Relaxed structures from a DFT study of interstitial Ni in GeTe (R3m)

They can include metastable forms and reference structures, such as a clean host or a free molecule. Learned potentials proposed many of the starting structures, and made any amorphous part.

A periodic cell (Ge50NiTe50), relaxed in r2SCAN+rVV10:
101
Lattice="10.4285 -6.0209 -7.205 0 12.0418 -7.205 10.4285 6.0209 7.205" pbc="T T T"
Ge 12.516 7.121 -10.927
Ge 10.421 3.606 -10.827
Ge 8.352 7.252 -10.811
Te 10.429 -1.206 -9.363
Te 8.339 2.409 -9.357
Te 12.514 2.403 -9.355
Te 6.263 6.03 -9.35
Te 10.436 6.009 -9.378
Te 14.593 6.005 -9.377
Te 4.179 9.633 -9.354
Te 12.532 9.523 -9.327
Te 8.368 9.648 -9.333
Te 16.673 9.636 -9.335
Ge 10.418 1.207 -7.248
Ge 8.357 4.817 -7.217
Ge 12.514 4.818 -7.222
Ge 16.667 4.817 -7.214
Ge 6.274 8.443 -7.216
Ge 10.428 8.429 -7.207
Ge 14.602 8.43 -7.204
Ge 18.757 8.435 -7.207
Ge 8.333 12.032 -7.203
Ge 16.69 12.037 -7.204
Ge 12.508 12.038 -7.054
Te 10.431 -3.605 -5.761
Te 8.345 -0.002 -5.765
Te 12.516 0.001 -5.807
Te 6.26 3.607 -5.768
Te 10.432 3.602 -5.766
Te 14.598 3.602 -5.761
Te 4.176 7.213 -5.767
Te 2.082 10.841 -5.756
Te 8.336 7.21 -5.745
Te 12.516 7.218 -5.744
Te 16.691 7.208 -5.742
Te 6.237 10.833 -5.735
Te 10.403 10.818 -5.73
Te 14.621 10.819 -5.729
Te 18.79 10.832 -5.737
Ge 8.267 2.449 -3.714
Ge 16.749 2.439 -3.701
Ge 6.28 -1.209 -3.613
Ge 14.546 -1.172 -3.581
Ge 10.519 -1.146 -3.564
Ge 12.505 2.304 -3.558
Ge 4.164 2.407 -3.63
Ge 2.085 6.025 -3.62
Ge 6.254 6.032 -3.624
Ge 10.443 6 -3.607
Ge 14.58 6 -3.605
Ge 18.77 6.033 -3.622
Ge 4.181 9.623 -3.624
Ge 8.349 9.642 -3.608
Ge 12.511 9.619 -3.599
Ge 16.679 9.638 -3.607
Ge 10.419 13.25 -3.602
Ge 6.252 13.261 -3.606
Ge 14.609 13.256 -3.601
Te 2.088 1.203 -2.153
Te 6.254 1.21 -2.167
Te 18.774 1.213 -2.164
Te 4.171 4.815 -2.159
Te 8.332 4.817 -2.169
Te 16.691 4.807 -2.167
Te 6.265 8.425 -2.151
Ni 12.467 0.03 -2.135
Te 14.698 1.241 -2.099
Te 10.298 1.276 -2.075
Te 12.514 4.785 -2.126
Te 10.427 8.415 -2.145
Te 14.594 8.416 -2.147
Te 8.338 12.046 -2.147
Te 12.517 12.045 -2.131
Te 10.423 15.649 -2.147
Ge 4.178 0.009 -0.007
Ge 20.849 0.02 -0.007
Ge 2.086 3.608 -0.041
Ge 6.264 3.614 -0.02
Ge 10.424 3.618 0
Ge 14.597 3.612 -0.002
Ge 18.764 3.61 -0.019
Ge 4.183 7.229 -0.042
Ge 8.34 7.215 -0.008
Ge 12.512 7.205 -0.01
Ge 16.695 7.216 -0.012
Ge 10.439 10.843 -0.011
Ge 14.585 10.843 -0.02
Ge 12.519 14.418 -0.018
Te 4.174 2.411 1.441
Te 6.256 6.02 1.438
Te 8.334 9.625 1.45
Te 12.515 9.629 1.447
Te 10.433 13.241 1.448
Te 8.335 2.404 1.463
Te 12.51 2.424 1.472
Te 16.69 2.406 1.458
Te 10.423 6.042 1.471
Te 14.608 6.034 1.458
Ge 8.327 4.81 3.593
Ge 12.514 4.815 3.593
Ge 10.437 8.425 3.578

A periodic cell (Ge50NiTe50, charge +1, atomic moments summing to 0.8 μB), relaxed in r2SCAN+rVV10:
101
Lattice="10.4285 -6.0209 -7.205 0 12.0418 -7.205 10.4285 6.0209 7.205" pbc="T T T"
Ge 12.494 7.138 -10.864
Ge 8.311 7.227 -10.857
Ge 10.401 3.599 -10.847
Te 10.41 -1.182 -9.362
Te 8.319 2.423 -9.372
Te 12.496 2.422 -9.374
Te 6.239 6.027 -9.376
Te 10.41 6.012 -9.391
Te 14.576 6.013 -9.389
Te 4.152 9.648 -9.378
Te 8.31 9.628 -9.385
Te 16.675 9.634 -9.385
Te 12.491 9.661 -9.371
Ge 12.486 11.717 -7.294
Ge 10.407 1.199 -7.233
Ge 8.328 4.819 -7.236
Ge 12.49 4.821 -7.236
Ge 16.652 4.818 -7.232
Ge 6.233 8.441 -7.24
Ge 10.394 8.386 -7.247
Ge 14.59 8.388 -7.249
Te 10.406 -3.604 -5.78
Te 8.321 0.006 -5.774
Te 12.491 -0.006 -5.772
Te 6.236 3.636 -5.771
Te 10.401 3.626 -5.771
Te 14.58 3.623 -5.773
Te 4.147 7.238 -5.782
Te 8.325 7.229 -5.762
Te 12.491 7.222 -5.768
Te 16.662 7.233 -5.762
Te 6.226 10.84 -5.771
Te 10.387 10.818 -5.789
Te 14.594 10.82 -5.794
Te 18.748 10.836 -5.775
Te 2.067 10.864 -5.755
Ge 10.396 -1.236 -3.66
Ge 14.587 -1.222 -3.653
Ge 8.24 2.488 -3.688
Ge 16.732 2.486 -3.683
Ge 6.23 -1.198 -3.638
Ge 4.135 2.43 -3.626
Ge 12.49 2.364 -3.599
Ge 2.06 6.043 -3.62
Ge 6.218 6.04 -3.619
Ge 10.4 6.015 -3.631
Ge 14.591 6.014 -3.636
Ge 18.769 6.038 -3.622
Ge 4.16 9.623 -3.635
Ge 8.308 9.626 -3.616
Ge 12.495 9.625 -3.625
Ge 16.674 9.63 -3.62
Ge 6.243 13.252 -3.649
Ge 10.397 13.254 -3.631
Ge 14.591 13.252 -3.629
Te 2.063 1.219 -2.163
Te 6.22 1.224 -2.183
Te 10.29 1.172 -2.204
Te 14.677 1.187 -2.19
Te 18.762 1.225 -2.183
Te 4.144 4.845 -2.153
Te 8.304 4.84 -2.17
Te 12.496 4.793 -2.159
Te 16.683 4.846 -2.175
Te 6.232 8.444 -2.154
Te 10.406 8.433 -2.17
Te 14.584 8.431 -2.174
Te 8.319 12.05 -2.173
Te 12.494 12.046 -2.168
Te 10.403 15.665 -2.173
Ni 12.459 1.789 -1.029
Ge 8.307 0.014 -0.055
Ge 16.672 0.016 -0.058
Ge 4.157 0.012 -0.025
Ge 20.828 0.003 -0.026
Ge 2.067 3.622 -0.027
Ge 6.241 3.609 -0.031
Ge 10.425 3.622 -0.005
Ge 14.577 3.646 0.007
Ge 18.744 3.618 -0.031
Ge 4.151 7.221 -0.021
Ge 8.323 7.239 -0.011
Ge 12.493 7.243 -0.02
Ge 16.664 7.246 -0.015
Ge 10.416 10.852 -0.046
Ge 14.565 10.855 -0.045
Ge 12.491 14.44 -0.036
Ge 8.324 14.462 -0.038
Te 4.151 2.418 1.428
Te 8.323 2.404 1.439
Te 16.669 2.408 1.445
Te 6.236 6.023 1.434
Te 8.318 9.656 1.435
Te 12.491 9.654 1.425
Te 10.407 13.252 1.421
Te 12.502 2.446 1.451
Te 10.406 6.068 1.461
Te 14.583 6.075 1.469
Ge 8.326 4.829 3.567
Ge 12.489 4.853 3.574
Ge 10.421 8.444 3.569

A periodic cell (Ge25NiTe25), relaxed in r2SCAN+rVV10:
51
Lattice="0 0 -10.8076 10.4285 6.0209 -3.6025 0 -12.0418 -3.6025" pbc="T T T"
Te 8.327 -7.226 -16.509
Ge 6.298 -8.389 -14.525
Ge 8.346 -4.822 -14.464
Ge 10.414 -1.181 -14.438
Ni 2.204 -10.738 -14.114
Te 6.294 -5.998 -12.959
Te 4.184 -2.382 -12.971
Te 8.347 -2.381 -12.95
Te 6.282 1.23 -12.952
Te 0.049 -9.608 -12.943
Te 4.229 -9.584 -12.915
Te 2.127 -5.957 -12.909
Ge 2.067 -10.827 -10.888
Ge 8.322 -7.214 -10.88
Ge 2.068 -3.62 -10.902
Ge 6.244 -3.595 -10.852
Ge 10.344 -3.584 -10.897
Ge 4.224 0.015 -10.945
Ge 8.338 0.009 -10.858
Ge 10.407 3.638 -10.862
Ge 4.139 -7.216 -10.836
Te 0.022 -4.777 -9.361
Te 8.371 2.445 -9.356
Te 0.011 -12.026 -9.334
Te 2.097 -8.399 -9.326
Te 6.279 -8.406 -9.326
Te 4.186 -4.789 -9.347
Te 8.346 -4.792 -9.345
Te 2.12 -1.165 -9.341
Te 6.319 -1.183 -9.309
Ge 4.194 -9.603 -7.276
Ge 2.079 -6.019 -7.285
Ge 6.252 -6.025 -7.268
Ge 8.313 -2.402 -7.3
Ge 10.422 1.212 -7.254
Ge 4.173 -2.409 -7.241
Ge 6.241 1.194 -7.229
Te 2.066 -10.835 -5.864
Te 0.02 -7.206 -5.766
Te 6.294 -3.596 -5.757
Te 4.194 -7.198 -5.745
Te 2.104 -3.6 -5.746
Te 4.197 0.012 -5.728
Te 8.37 0.011 -5.748
Ge 0.001 -12.022 -3.674
Ge 2.117 -8.35 -3.749
Ge 4.161 -4.802 -3.654
Ge 2.05 -1.265 -3.694
Ge 6.233 -1.182 -3.684
Ge 8.323 2.432 -3.67
Te 0.012 -2.398 -2.143

A periodic cell (Ge50NiTe50), relaxed in r2SCAN+rVV10:
101
Lattice="10.4285 -6.0209 -7.205 0 12.0418 -7.205 10.4285 6.0209 7.205" pbc="T T T"
Ge 10.432 3.57 -10.856
Ge 8.368 7.179 -10.866
Ge 12.53 7.158 -10.822
Te 10.432 -1.13 -9.394
Te 8.363 2.471 -9.379
Te 12.522 2.466 -9.385
Te 6.282 6.093 -9.393
Te 10.429 6.078 -9.361
Te 14.617 6.071 -9.363
Te 4.174 9.682 -9.419
Te 8.351 9.7 -9.375
Te 12.52 9.697 -9.352
Te 16.698 9.699 -9.378
Ge 8.365 4.782 -7.261
Ge 12.532 11.962 -7.278
Ge 10.46 1.174 -7.225
Ge 12.528 4.766 -7.246
Ge 6.286 8.398 -7.242
Ge 10.447 8.368 -7.247
Ge 14.618 8.365 -7.25
Ge 8.365 11.973 -7.23
Ge 16.703 11.967 -7.234
Te 10.461 -3.542 -5.794
Te 8.362 0.06 -5.783
Te 6.276 3.681 -5.783
Te 10.432 3.685 -5.77
Te 14.616 3.689 -5.774
Te 4.176 7.304 -5.789
Te 8.35 7.288 -5.773
Te 12.528 7.277 -5.771
Te 16.7 7.289 -5.774
Te 2.1 10.924 -5.806
Te 10.453 10.882 -5.779
Te 14.6 10.881 -5.785
Te 12.529 0.116 -5.729
Te 6.29 10.897 -5.742
Te 18.757 10.896 -5.745
Ge 6.287 -1.262 -3.674
Ge 4.269 2.401 -3.71
Ge 8.372 2.361 -3.658
Ge 12.531 2.357 -3.663
Ge 16.691 2.361 -3.657
Ge 2.105 5.98 -3.674
Ge 6.286 5.985 -3.67
Ge 18.779 5.982 -3.67
Ge 8.324 9.614 -3.668
Ge 16.742 9.615 -3.671
Ge 6.256 13.197 -3.668
Ge 10.438 13.182 -3.668
Ge 14.622 13.18 -3.674
Ge 10.453 -1.236 -3.631
Ge 14.607 -1.238 -3.63
Ge 10.451 6 -3.635
Ge 14.615 5.996 -3.633
Ge 4.201 9.583 -3.65
Ge 12.534 9.563 -3.638
Te 2.104 1.229 -2.377
Te 6.273 1.27 -2.176
Te 10.445 1.27 -2.178
Te 14.604 1.272 -2.172
Te 18.772 1.271 -2.176
Te 4.194 4.887 -2.194
Te 8.351 4.885 -2.178
Te 12.525 4.898 -2.165
Te 16.705 4.885 -2.177
Te 6.264 8.498 -2.178
Te 10.426 8.502 -2.166
Te 14.627 8.501 -2.166
Te 8.335 12.111 -2.188
Te 12.527 12.105 -2.183
Te 10.446 15.698 -2.215
Ge 4.216 -0.053 -0.169
Ge 2.104 3.645 -0.156
Ge 6.267 3.559 -0.079
Ge 10.445 3.567 -0.053
Ge 14.621 3.564 -0.053
Ge 18.793 3.556 -0.083
Ge 8.352 7.176 -0.055
Ge 12.529 7.192 -0.082
Ge 16.706 7.174 -0.052
Ge 10.445 10.794 -0.055
Ge 14.618 10.796 -0.051
Ge 12.534 14.391 -0.096
Ge 4.177 7.198 -0.029
Ge 6.275 10.802 -0.048
Ge 8.35 14.418 -0.043
Ni 2.163 1.276 0.089
Te 4.17 2.494 1.427
Te 8.344 2.476 1.415
Te 12.525 2.455 1.403
Te 16.707 2.47 1.418
Te 6.26 6.085 1.421
Te 10.437 6.092 1.41
Te 14.608 6.091 1.408
Te 8.349 9.701 1.421
Te 12.524 9.708 1.408
Te 10.446 13.327 1.411
Ge 12.528 4.684 3.461
Ge 8.348 4.758 3.535
Ge 10.367 8.423 3.51
Ge 10.445 5.978 7.06

A periodic cell (Ge25NiTe25), relaxed in r2SCAN+rVV10:
51
Lattice="0 0 -10.8076 10.4285 6.0209 -3.6025 0 -12.0418 -3.6025" pbc="T T T"
Ge 8.326 -4.785 -14.462
Ge 10.417 -1.219 -14.468
Te 6.257 -6.002 -12.963
Te 4.189 -2.395 -12.951
Te 0.033 -9.603 -12.914
Te 2.084 -5.993 -12.946
Te 8.367 -2.392 -12.944
Te 6.263 1.225 -12.926
Te 8.398 4.848 -12.891
Ge 2.061 -10.849 -10.879
Ge 4.104 -7.193 -10.914
Ge 6.219 -3.643 -10.902
Ge 4.176 -0.008 -10.866
Ge 8.313 -0.013 -10.865
Ge 6.194 3.575 -10.907
Ge 2.082 -3.622 -10.845
Te 6.169 -8.472 -9.394
Te 4.204 -4.81 -9.351
Te 8.361 2.397 -9.355
Te 2.101 -8.42 -9.338
Te 0.053 -4.799 -9.315
Te 8.37 -4.8 -9.339
Te 2.124 -1.195 -9.32
Te 6.284 -1.22 -9.337
Te 4.191 2.418 -9.349
Ge 0.028 -9.665 -7.281
Ge 6.266 -6.053 -7.268
Ge 2.046 -6.031 -7.278
Ge 0.021 -2.441 -7.255
Ge 4.156 -2.415 -7.267
Ge 6.252 1.138 -7.304
Ge 10.378 1.183 -7.31
Ge 8.316 4.795 -7.283
Ge 8.331 -2.427 -7.244
Te 8.366 0.017 -5.752
Te 0.024 -7.222 -5.746
Te 4.195 -7.229 -5.726
Te 2.115 -3.6 -5.74
Te 6.297 -3.577 -5.709
Te 0.038 0.018 -5.736
Te 4.191 0.003 -5.739
Ni 8.255 4.653 -4.755
Ge 2.076 -8.43 -3.66
Ge 4.146 -4.842 -3.661
Ge 6.226 -1.239 -3.676
Ge 2.082 -1.147 -3.694
Ge 8.329 2.39 -3.681
Ge 10.412 6.008 -3.659
Ge 4.152 2.394 -3.634
Te 0.056 -2.407 -2.148
Te 2.113 1.22 -2.102

A periodic cell (Ge25NiTe25, charge -2), relaxed in r2SCAN+rVV10:
51
Lattice="0 0 -10.8076 10.4285 6.0209 -3.6025 0 -12.0418 -3.6025" pbc="T T T"
Te 8.386 -7.196 -16.466
Ge 6.162 -8.479 -14.512
Ge 8.341 -4.721 -14.529
Te 0.009 -9.599 -12.861
Te 2.055 -5.998 -12.88
Te 6.23 -6.001 -12.909
Te 4.177 -2.421 -12.867
Te 8.329 -2.406 -12.866
Te 6.247 1.202 -12.871
Ge 4.118 -7.125 -10.986
Ge 6.246 -3.625 -10.984
Ge 2.045 -10.855 -10.862
Ge 0.019 -7.216 -10.947
Ge 2.136 -3.61 -10.914
Ge 4.209 -0.027 -10.917
Ge 8.368 0 -10.93
Te 6.148 -8.487 -9.394
Te 0.033 -12.019 -9.317
Te 2.073 -8.411 -9.288
Te 0.034 -4.82 -9.252
Te 4.159 -4.822 -9.263
Te 8.363 -4.805 -9.295
Te 2.118 -1.218 -9.265
Te 6.265 -1.247 -9.279
Te 10.422 -1.204 -9.266
Te 4.179 2.413 -9.334
Te 8.351 2.374 -9.309
Ge 0.043 -9.602 -7.354
Ge 2.071 -5.992 -7.37
Ge 6.309 1.111 -7.369
Ge 10.414 1.189 -7.39
Ge 6.26 -6.032 -7.326
Ge 0.081 -2.458 -7.312
Ge 4.194 -2.401 -7.342
Ge 8.373 -2.388 -7.322
Ge 8.312 4.786 -7.271
Ge 4.133 -9.651 -7.235
Te 2.099 -10.825 -5.697
Te 4.165 -7.227 -5.666
Te 2.086 -3.63 -5.663
Te 4.188 -0.015 -5.694
Te 8.331 -0.013 -5.666
Te 6.269 -3.583 -5.646
Ni 8.194 4.622 -4.728
Ge 2.133 -1.168 -3.751
Ge 6.277 -1.241 -3.763
Ge 2.088 -8.381 -3.719
Ge 4.194 -4.806 -3.724
Ge 8.333 2.358 -3.722
Ge 10.39 5.995 -3.666
Te 0.049 -2.413 -2.107

A periodic cell (Ge25NiTe25, charge -1, atomic moments summing to 0.5 μB), relaxed in r2SCAN+rVV10:
51
Lattice="0 0 -10.8076 10.4285 6.0209 -3.6025 0 -12.0418 -3.6025" pbc="T T T"
Te 8.315 -7.203 -16.511
Ge 6.1 -8.481 -14.545
Ge 8.343 -4.805 -14.507
Ge 10.346 -1.221 -14.494
Te 8.344 -2.373 -12.953
Te 0.004 -9.62 -12.892
Te 2.113 -5.954 -12.921
Te 6.257 -5.98 -12.907
Te 10.398 -6.01 -12.89
Te 4.194 -2.327 -12.928
Te 6.348 1.191 -12.944
Te 4.143 -9.612 -12.825
Ge 2.01 -10.858 -10.953
Ge 8.336 -7.198 -10.973
Ge 4.135 -7.192 -10.887
Ge 6.214 -3.656 -10.892
Ge 2.021 -3.622 -10.905
Ge 10.388 -3.606 -10.897
Ge 4.127 0.124 -10.931
Ge 10.405 3.639 -10.894
Ge 8.296 0.008 -10.834
Te 0.012 -4.769 -9.372
Te 2.071 -8.395 -9.334
Te 6.254 -8.394 -9.298
Te 4.179 -4.755 -9.338
Te 8.338 -4.795 -9.329
Te 2.07 -1.15 -9.298
Te 6.29 -1.154 -9.324
Te 8.348 2.447 -9.314
Ge 4.18 -9.571 -7.645
Ge 2.008 -6.035 -7.307
Ge 6.264 -6.022 -7.335
Ge 4.098 -2.412 -7.292
Ge 8.276 -2.414 -7.291
Ge 6.228 1.19 -7.27
Ge 10.359 1.234 -7.288
Ge 10.385 -6.007 -7.246
Te 2.097 -3.575 -5.755
Te 6.27 -3.572 -5.769
Te 2.008 -10.858 -5.687
Te 0.042 -7.201 -5.744
Te 4.173 -7.05 -5.713
Te 4.161 0.027 -5.716
Te 8.366 0.039 -5.737
Te 10.417 3.65 -5.729
Ni 4.188 -9.558 -5.336
Ge 2.159 -8.484 -3.74
Ge 2.05 -1.225 -3.682
Ge 6.18 -1.227 -3.709
Ge 8.32 2.467 -3.718
Ge 4.129 -4.797 -3.607

A periodic cell (Ge25NiTe25, charge +2, net moment 2 μB), relaxed in HSE06:
51
Lattice="0 0 -10.8076 10.4285 6.0209 -3.6025 0 -12.0418 -3.6025" pbc="T T T"
Te 8.431 -7.154 -16.469
Ge 0.057 -12.003 -14.387
Ge 8.321 -4.803 -14.43
Ge 10.396 -1.22 -14.443
Ge 8.309 2.257 -14.41
Te 2.09 -5.988 -12.975
Te 6.259 -5.995 -12.975
Te 4.203 -2.401 -12.956
Te 0.038 -9.569 -12.917
Te 8.377 -2.394 -12.935
Te 6.271 1.216 -12.948
Ge 4.064 -7.181 -10.93
Ge 6.221 -3.658 -10.903
Ge 2.05 -3.596 -10.859
Ge 8.325 -0.053 -10.858
Ge 6.206 3.579 -10.865
Ge 4.167 -0.032 -10.843
Te 6.193 -8.454 -9.523
Te 2.093 -8.4 -9.353
Te 4.203 -4.803 -9.374
Te 8.393 -4.822 -9.378
Te 6.284 -1.223 -9.371
Te 4.191 2.414 -9.371
Te 8.365 2.39 -9.371
Te 0.018 -4.773 -9.339
Te 2.156 -1.204 -9.318
Ge 8.292 4.782 -7.413
Ge 0.041 -9.675 -7.273
Ge 4.166 -9.635 -7.278
Ge 8.339 -2.446 -7.25
Ge 6.243 1.109 -7.325
Ge 10.372 1.19 -7.304
Ge 2.05 -6.038 -7.223
Ge 6.153 -5.997 -7.199
Ge 0.008 -2.437 -7.221
Ge 4.146 -2.424 -7.233
Ge 2.077 1.195 -7.225
Te 8.367 0.036 -5.76
Te 0.027 -7.217 -5.748
Te 4.19 -7.222 -5.741
Te 2.121 -3.597 -5.726
Te 6.308 -3.607 -5.722
Te 0.048 0.025 -5.712
Te 4.204 -0.002 -5.745
Ni 8.218 4.631 -4.684
Ge 4.131 -4.817 -3.657
Ge 2.096 -1.143 -3.692
Ge 2.067 -8.419 -3.643
Ge 6.237 -1.248 -3.629
Te 0.055 -2.386 -2.201
Te 2.142 1.232 -2.159

A periodic cell (Ge25NiTe25, charge +1, net moment 1 μB), relaxed in HSE06:
51
Lattice="0 0 -10.8076 10.4285 6.0209 -3.6025 0 -12.0418 -3.6025" pbc="T T T"
Ge 6.208 -8.393 -14.429
Ge 8.322 -4.819 -14.422
Te 10.371 1.132 -13.082
Te 2.111 -6.022 -12.965
Te 0.043 -9.662 -12.95
Te 6.292 -6.006 -12.916
Te 4.214 -2.386 -12.926
Te 8.379 -2.416 -12.935
Te 6.292 1.222 -12.947
Te 8.393 4.805 -12.925
Ge 2.019 -3.608 -10.997
Ge 0.006 -7.329 -10.903
Ge 8.282 -7.19 -10.856
Ge 4.236 0.005 -10.881
Ge 8.347 0.002 -10.85
Ge 4.108 -7.227 -10.85
Ge 6.254 -3.554 -10.831
Ge 10.417 -3.597 -10.804
Ge 10.235 3.722 -10.846
Te 2.141 -1.148 -9.396
Te 2.108 -8.437 -9.341
Te 6.259 -8.39 -9.35
Te 4.174 -4.788 -9.328
Te 8.362 -4.794 -9.331
Te 6.312 -1.172 -9.33
Te 4.199 2.419 -9.331
Te 8.369 2.427 -9.346
Ni 1.79 -3.546 -8.278
Ge 2.099 1.19 -7.26
Ge 4.167 -9.631 -7.22
Ge 2.093 -6.048 -7.191
Ge 6.216 -5.995 -7.235
Ge 4.251 -2.385 -7.159
Ge 8.357 -2.413 -7.225
Ge 6.24 1.218 -7.203
Ge 10.397 1.203 -7.249
Te 0.016 -7.212 -5.718
Te 4.234 -7.216 -5.7
Te 2.199 -3.607 -5.651
Te 6.338 -3.614 -5.695
Te 0.048 -0.001 -5.74
Te 4.218 0.033 -5.698
Te 8.368 0.008 -5.733
Ge 8.29 2.436 -3.696
Ge 10.414 5.99 -3.663
Ge 2.078 -8.469 -3.64
Ge 4.177 -4.817 -3.631
Ge 2.088 -1.19 -3.622
Ge 6.268 -1.189 -3.627
Te 0.004 -2.384 -2.159
Te 2.123 1.225 -2.112

A periodic cell (Ge25NiTe25), relaxed in HSE06:
51
Lattice="0 0 -10.8076 10.4285 6.0209 -3.6025 0 -12.0418 -3.6025" pbc="T T T"
Ge 8.317 -4.844 -14.431
Te 2.09 -6.043 -12.956
Te 0.034 -9.647 -12.939
Te 6.276 -6.03 -12.934
Te 4.192 -2.424 -12.935
Te 8.357 -2.42 -12.879
Te 6.288 1.188 -12.942
Te 10.322 1.283 -12.866
Te 8.364 4.81 -12.928
Ge 6.351 -3.583 -10.918
Ge 0.075 -7.202 -10.754
Ge 4.055 -7.216 -10.804
Ge 2.053 -3.761 -10.798
Ge 10.421 -3.632 -10.823
Ge 4.155 -0.046 -10.81
Ge 8.342 -0.031 -10.825
Ge 6.244 3.574 -10.836
Ge 10.424 3.584 -10.806
Ni 1.985 -6.084 -9.385
Te 2.12 -8.579 -9.272
Te 4.242 -4.803 -9.318
Te 8.351 -4.83 -9.313
Te 2.1 -1.235 -9.309
Te 6.27 -1.224 -9.309
Te 4.188 2.386 -9.344
Te 8.36 2.395 -9.318
Ge 2.06 1.069 -7.327
Ge 6.273 -6.05 -7.234
Ge 4.176 -2.418 -7.238
Ge 8.335 -2.44 -7.226
Ge 6.258 1.17 -7.22
Ge 10.389 1.209 -7.248
Ge 8.319 4.789 -7.212
Ge 2.119 -6.023 -7.068
Te 0.016 -7.233 -5.715
Te 4.228 -7.245 -5.694
Te 2.116 -3.587 -5.694
Te 6.288 -3.617 -5.733
Te 0.022 0.007 -5.735
Te 4.191 -0.011 -5.727
Te 8.369 0.005 -5.735
Te 6.261 3.614 -5.711
Ge 8.228 2.42 -3.727
Ge 2.085 -8.5 -3.648
Ge 4.167 -4.845 -3.612
Ge 2.066 -1.234 -3.628
Ge 6.238 -1.25 -3.626
Ge 4.165 2.382 -3.606
Ge 10.417 6.007 -3.616
Te 0.005 -2.412 -2.136
Te 2.104 1.191 -2.117

A periodic cell (Ge25NiTe25, charge -1, net moment 1 μB), relaxed in HSE06:
51
Lattice="0 0 -10.8076 10.4285 6.0209 -3.6025 0 -12.0418 -3.6025" pbc="T T T"
Ge 10.317 -1.179 -14.578
Ge 8.317 -4.867 -14.466
Te 0.017 -9.616 -12.98
Te 4.201 -9.615 -13.008
Te 2.085 -6.02 -12.981
Te 6.268 -6.04 -12.966
Te 4.183 -2.405 -12.961
Te 8.369 -2.407 -12.982
Te 6.31 1.22 -12.933
Te 8.35 4.817 -12.934
Ge 6.306 3.637 -10.986
Ge 4.164 -7.426 -10.855
Ge 2.074 -3.608 -10.863
Ge 4.166 -0.045 -10.904
Ge 8.317 -0.004 -10.882
Ge 10.374 3.61 -10.865
Ge 6.232 -3.648 -10.843
Ni 4.162 -9.637 -9.463
Te 0.02 -4.806 -9.354
Te 2.106 -1.199 -9.379
Te 6.265 -1.209 -9.379
Te 8.337 2.425 -9.364
Te 1.966 -8.392 -9.26
Te 4.192 -4.841 -9.339
Te 8.347 -4.827 -9.323
Ge 4.14 -2.524 -7.374
Ge 8.518 4.916 -7.434
Ge 0.004 -9.646 -7.295
Ge 2.077 -6.04 -7.251
Ge 6.282 -6.011 -7.304
Ge 10.402 -6.034 -7.324
Ge 8.345 -2.429 -7.262
Ge 2.29 1.322 -7.304
Ge 6.083 1.295 -7.253
Ge 10.39 1.198 -7.24
Te 0.008 -7.217 -5.757
Te 2.1 -3.587 -5.778
Te 6.28 -3.602 -5.75
Te 4.212 -7.192 -5.728
Te 4.145 -0.123 -5.663
Te 0.017 0.006 -5.703
Te 8.337 0.022 -5.738
Te 10.426 3.623 -5.72
Te 6.361 3.672 -5.726
Ge 2.044 -8.418 -3.701
Ge 4.155 -4.839 -3.677
Ge 2.081 -1.199 -3.693
Ge 6.235 -1.205 -3.65
Ge 8.365 2.419 -3.703
Ge 4.186 2.413 -3.516
Te 2.063 1.187 -2.119

A periodic cell (Ge25NiTe25, charge -2), relaxed in HSE06:
51
Lattice="0 0 -10.8076 10.4285 6.0209 -3.6025 0 -12.0418 -3.6025" pbc="T T T"
Ge 10.29 -1.184 -14.583
Ge 8.298 -4.881 -14.468
Te 0.029 -9.617 -12.971
Te 6.269 -6.058 -12.966
Te 2.089 -6.025 -12.976
Te 8.361 -2.413 -12.98
Te 4.188 -2.42 -12.946
Te 6.32 1.227 -12.936
Te 8.37 4.831 -12.949
Ge 6.357 3.668 -11.112
Ge 4.202 -7.637 -10.951
Ge 4.169 -0.085 -10.933
Ge 8.308 0.013 -10.882
Ge 10.352 3.601 -10.863
Ge 2.08 -3.583 -10.835
Ge 6.212 -3.65 -10.811
Te 4.308 2.485 -9.585
Te 2.114 -1.189 -9.369
Te 6.257 -1.201 -9.372
Te 8.316 2.433 -9.36
Te 0.027 -4.809 -9.328
Te 4.181 -4.843 -9.324
Te 8.335 -4.842 -9.292
Te 1.922 -8.447 -9.149
Ge 4.125 -2.545 -7.379
Ge 8.566 4.943 -7.442
Ge 0.019 -9.628 -7.302
Ge 6.303 -5.989 -7.319
Ge 2.455 1.417 -7.287
Ge 5.921 1.432 -7.342
Ge 2.072 -6.05 -7.249
Ge 8.368 -2.435 -7.234
Ge 10.378 1.181 -7.211
Ni 4.179 2.413 -5.875
Te 2.093 -3.593 -5.777
Te 0 -7.208 -5.738
Te 4.22 -7.184 -5.734
Te 6.28 -3.596 -5.723
Te 0.009 0.006 -5.678
Te 8.329 0.018 -5.727
Te 10.404 3.618 -5.69
Te 6.368 3.676 -5.676
Te 4.078 -0.135 -5.55
Ge 10.423 6.016 -3.797
Ge 2.013 -8.394 -3.729
Ge 4.169 -4.86 -3.679
Ge 2.1 -1.192 -3.7
Ge 8.396 2.428 -3.718
Ge 6.231 -1.204 -3.648
Ge 4.147 2.391 -3.513
Te 1.993 1.151 -2.047
